Relaxed structures: HfCo6Ge6

In HfCo6Ge6, every Hf atom was replaced by Ti, Zr, Nb or Ta. Each began in the structure of HfCo6Ge6, and the atoms and the lattice relaxed within its symmetry.

TiCo6Ge6 (P6/mmm), relaxed in PBEsol (GPAW):
{"group": "P6/mmm", "cell": {"a": 4.963, "c": 7.639}, "sites": [["Co", "6i", 0, 0.5, 0.2488], ["Ge", "2c", "1/3", "2/3", 0], ["Ge", "2d", "1/3", "2/3", 0.5], ["Ge", "2e", 0, 0, 0.3336], ["Ti", "1a", 0, 0, 0]]}

ZrCo6Ge6 (P6/mmm), unstable to distortion according to a learned potential, relaxed in PBEsol (GPAW):
{"group": "P6/mmm", "cell": {"a": 4.997, "c": 7.704}, "sites": [["Co", "6i", 0, 0.5, 0.2497], ["Ge", "2c", "1/3", "2/3", 0], ["Ge", "2d", "1/3", "2/3", 0.5], ["Ge", "2e", 0, 0, 0.3399], ["Zr", "1a", 0, 0, 0]]}
